Relaxed structures: TiTaAl2

In TiTaAl2, one Ta atom in 9 was replaced by Zr, Mo or Hf. All runs used one cell of 36 atoms, in which the atoms and the lattice relaxed.

Zr substituting for Ta in TiTaAl2 (Cmmm), 1 in 9, relaxed in PBEsol (VASP):
{"group": "Cmmm", "cell": {"a": 8.176, "b": 16.851, "c": 8.455}, "sites": [["Al", "4f", 0.25, 0.25, 0.5], ["Al", "8m", 0.25, 0.25, 0.1674], ["Al", "8q", 0.2486, 0.4163, 0.5], ["Al", "16r", 0.2481, 0.4155, 0.1693], ["Ta", "4i", 0, 0.333, 0], ["Ta", "4k", 0, 0, 0.338], ["Ta", "8n", 0, 0.3328, 0.3332], ["Ti", "2b", 0, 0.5, 0], ["Ti", "4i", 0, 0.1698, 0], ["Ti", "4l", 0, 0.5, 0.3342], ["Ti", "8n", 0, 0.1661, 0.3334], ["Zr", "2a", 0, 0, 0]]}

Mo substituting for Ta in TiTaAl2 (Cmmm), 1 in 9, relaxed in PBEsol (VASP):
{"group": "Cmmm", "cell": {"a": 8.166, "b": 16.745, "c": 8.394}, "sites": [["Al", "4f", 0.25, 0.25, 0.5], ["Al", "8m", 0.25, 0.25, 0.166], ["Al", "8q", 0.2492, 0.083, 0.5], ["Al", "16r", 0.2492, 0.0828, 0.1656], ["Mo", "2a", 0, 0, 0], ["Ta", "4i", 0, 0.3336, 0], ["Ta", "4k", 0, 0, 0.3312], ["Ta", "8n", 0, 0.3334, 0.3336], ["Ti", "2b", 0, 0.5, 0], ["Ti", "4i", 0, 0.165, 0], ["Ti", "4l", 0, 0.5, 0.3321], ["Ti", "8n", 0, 0.1668, 0.3328]]}

Hf substituting for Ta in TiTaAl2 (Cmmm), 1 in 9, relaxed in PBEsol (VASP):
{"group": "Cmmm", "cell": {"a": 8.172, "b": 16.843, "c": 8.448}, "sites": [["Al", "4e", 0.25, 0.25, 0], ["Al", "8m", 0.25, 0.25, 0.3326], ["Al", "8p", 0.2488, 0.0837, 0], ["Al", "16r", 0.2486, 0.0843, 0.3313], ["Hf", "2c", 0, 0.5, 0.5], ["Ta", "4j", 0, 0.167, 0.5], ["Ta", "4l", 0, 0.5, 0.1629], ["Ta", "8n", 0, 0.1671, 0.1668], ["Ti", "2d", 0, 0, 0.5], ["Ti", "4j", 0, 0.3308, 0.5], ["Ti", "4k", 0, 0, 0.166], ["Ti", "8n", 0, 0.3337, 0.1663]]}

Hf substituting for Ta in TiTaAl2 (Cmmm), 1 in 9, relaxed in r2SCAN (VASP):
{"group": "Cmmm", "cell": {"a": 8.201, "b": 16.938, "c": 8.495}, "sites": [["Al", "4e", 0.25, 0.25, 0], ["Al", "8m", 0.25, 0.25, 0.3326], ["Al", "8p", 0.2488, 0.0837, 0], ["Al", "16r", 0.2487, 0.0843, 0.3312], ["Hf", "2c", 0, 0.5, 0.5], ["Ta", "4j", 0, 0.167, 0.5], ["Ta", "4l", 0, 0.5, 0.1628], ["Ta", "8n", 0, 0.1671, 0.1668], ["Ti", "2d", 0, 0, 0.5], ["Ti", "4j", 0, 0.3308, 0.5], ["Ti", "4k", 0, 0, 0.166], ["Ti", "8n", 0, 0.3336, 0.1662]]}
